Relaxed structures: BaMoO3

In BaMoO3, one Ba atom in 7 was replaced by Ce or Er. All runs used one cell of 35 atoms, in which the atoms and the lattice relaxed.

BaMoO3 (R-3m), relaxed in r2SCAN (our DFT code):
{"group": "R-3m", "cell": {"a": 5.712, "c": 6.993}, "sites": [["Ba", "3a", 0, 0, 0], ["Mo", "3b", 0, 0, 0.5], ["O", "9e", 0, 0.5, 0]]}

BaMoO3 (R-3m), relaxed in PBEsol (VASP):
{"group": "R-3m", "cell": {"a": 5.673, "c": 6.944}, "sites": [["Ba", "3a", 0, 0, 0], ["Mo", "3b", 0, 0, 0.5], ["O", "9e", 0, 0.5, 0]]}

BaMoO3 (R-3m), relaxed in OFR2 (VASP):
{"group": "R-3m", "cell": {"a": 5.687, "c": 6.961}, "sites": [["Ba", "3a", 0, 0, 0], ["Mo", "3b", 0, 0, 0.5], ["O", "9e", 0, 0.5, 0]]}

BaMoO3 (R-3m), relaxed in HSE06 (our DFT code):
{"group": "R-3m", "cell": {"a": 5.678, "c": 6.951}, "sites": [["Ba", "3a", 0, 0, 0], ["Mo", "3b", 0, 0, 0.5], ["O", "9e", 0, 0.5, 0]]}

Ce substituting for Ba in BaMoO3 (R-3m), 1 in 7, relaxed in r2SCAN (our DFT code):
{"group": "R-3", "cell": {"a": 15.072, "c": 6.984}, "sites": [["Ba", "18f", 0.0477, 0.2389, 0.6649], ["Ce", "3a", 0, 0, 0], ["Mo", "3b", 0, 0, 0.5], ["Mo", "18f", 0.0474, 0.2371, 0.1658], ["O", "9e", 0, 0.5, 0], ["O", "18f", 0.0232, 0.1161, 0.3269], ["O", "18f", 0.0233, 0.6179, 0.3358], ["O", "18f", 0.0693, 0.8608, 0.0006]]}

Ce substituting for Ba in BaMoO3 (R-3m), 1 in 7, relaxed in PBEsol (VASP):
{"group": "R-3", "cell": {"a": 14.97, "c": 6.933}, "sites": [["Ba", "18f", 0.0477, 0.2387, 0.6654], ["Ce", "3a", 0, 0, 0], ["Mo", "3b", 0, 0, 0.5], ["Mo", "18f", 0.0474, 0.2372, 0.166], ["O", "9e", 0, 0.5, 0], ["O", "18f", 0.0231, 0.1161, 0.3269], ["O", "18f", 0.0233, 0.6178, 0.3357], ["O", "18f", 0.0691, 0.8609, 0.0008]]}

Ce substituting for Ba in BaMoO3 (R-3m), 1 in 7, relaxed in OFR2 (VASP):
{"group": "R-3", "cell": {"a": 15.004, "c": 6.952}, "sites": [["Ba", "18f", 0.0477, 0.2388, 0.6653], ["Ce", "3a", 0, 0, 0], ["Mo", "3b", 0, 0, 0.5], ["Mo", "18f", 0.0474, 0.2372, 0.1659], ["O", "9e", 0, 0.5, 0], ["O", "18f", 0.0232, 0.1161, 0.3269], ["O", "18f", 0.0233, 0.6179, 0.3356], ["O", "18f", 0.0692, 0.8609, 0.0006]]}

Ce substituting for Ba in BaMoO3 (R-3m), 1 in 7, relaxed in HSE06 (our DFT code):
{"group": "R-3", "cell": {"a": 14.992, "c": 6.937}, "sites": [["Ba", "18f", 0.0479, 0.239, 0.6657], ["Ce", "3a", 0, 0, 0], ["Mo", "3b", 0, 0, 0.5], ["Mo", "18f", 0.0474, 0.2373, 0.1662], ["O", "9e", 0, 0.5, 0], ["O", "18f", 0.0233, 0.618, 0.3351], ["O", "18f", 0.0233, 0.1162, 0.3273], ["O", "18f", 0.0693, 0.8607, 0.0003]]}
